Triclinic TlHSnF6 from first principles

The starting structure is a calculated one from the Alexandria database (agm005096751).

Method
PBEsol: plane-wave DFT (our DFT code), gave the structure
HSE06: hybrid DFT (our DFT code), at the PBEsol geometry
SevenNet-0: machine-learned potential, relaxed for itself

Computing times, on virtual CPUs of a shared AMD EPYC server
Method | k-points | One run
PBEsol (our DFT code) | 6×5×5 | 65 s on 1 CPU
TM (VASP) | 6×5×5 | not given
r2SCAN (VASP) | 6×5×5 | not given
HSE06 (our DFT code) | 3×3×3 | 48 s on 1 CPU
DD-r2SCANH (VASP) | 3×3×3 | not given
HSE06+BSE (VASP) | 5×5×4 | not given
SevenNet-0 | n/a | under 1 s on 1 CPU
One run is the wall time to compute the 9-atom cell from scratch, at fixed geometry with those k-points, plus any analysis of its bands, orbitals and charges, which differs between methods. One run of DD-r2SCANH (VASP) leaves out the run for its permittivity. The time of a method with +BSE in its name includes its semilocal bands and screening, but not the run whose gap it borrows.

Spin-orbit coupling is left out of the properties listed below, though the crystal holds Tl.

Structure
The crystal is triclinic (P1). Its primitive cell in fractional coordinates:
a, b, c = 4.849, 5.473, 5.9 Å; α, β, γ = 93.67°, 91.46°, 103.48°
H 0.2445 0.5744 0.4221
F 0.0304 0.5559 0.3439
F 0.4737 0.1338 0.7521
F 0.4782 0.6008 0.5071
F 0.523 0.1833 0.2491
F 0.9226 0.5493 0.7917
F 0.9655 0.1068 0.5273
Sn 0.7098 0.3351 0.5368
Tl 0.0105 0.0188 0.9904

Stability
At 0 K, PBEsol finds no imaginary vibration at the zone centre, though SevenNet-0 finds a vibration that is very soft or unstable.

Properties
Property | Method and value
Band gap (eV) | PBEsol gives 4.00, HSE06 gives 5.27
Formation energy (eV/atom) | PBEsol gives −2.142, SevenNet-0 gives −2.129
Volume per atom (Å³) | PBEsol gives 16.87, SevenNet-0 gives 17.55
Mean static permittivity | PBEsol gives 9.9
Bulk modulus (GPa) | PBEsol gives 8, SevenNet-0 gives 9

In PBEsol the gap is indirect; the valence edge is mainly Tl s and F p. In GPAW, PBEsol gives a volume per atom of 16.37 Å³. The hybrid DD-r2SCANH in the program VASP disagrees on the band gap, giving 7.75 eV. Local-orbital BLYP in the program SIESTA has no result, as its relaxation didn't settle in 14 steps. r2SCAN in our DFT code has no result, as its relaxation didn't settle in 14 steps. Excitons were added by the Bethe-Salpeter equation (HSE06+BSE, in VASP), on r2SCAN bands moved rigidly to the gap of HSE06. In tests, such excitons' binding energies lay 10 to 90% above those of published calculations. The ions are held still. In a polar crystal their screening weakens the real binding, at times severalfold if it is well under 1 eV. The equation's k-mesh and limited bands can put its refractive index 5% off, or 10% near the absorption edge. HSE06's gap is often 1 to 3 eV too narrow in a wide-gap crystal, and about 1 eV in a thin film, which puts the excitons too low by as much, and an index up to 15% too high. In HSE06+BSE, the lowest direct exciton's binding energy is 1.69 eV, the lowest bright exciton's energy is 3.83 eV and the mean refractive index at 589 nm is 1.70. The binding energy counts from the smallest direct gap, and that exciton is bright.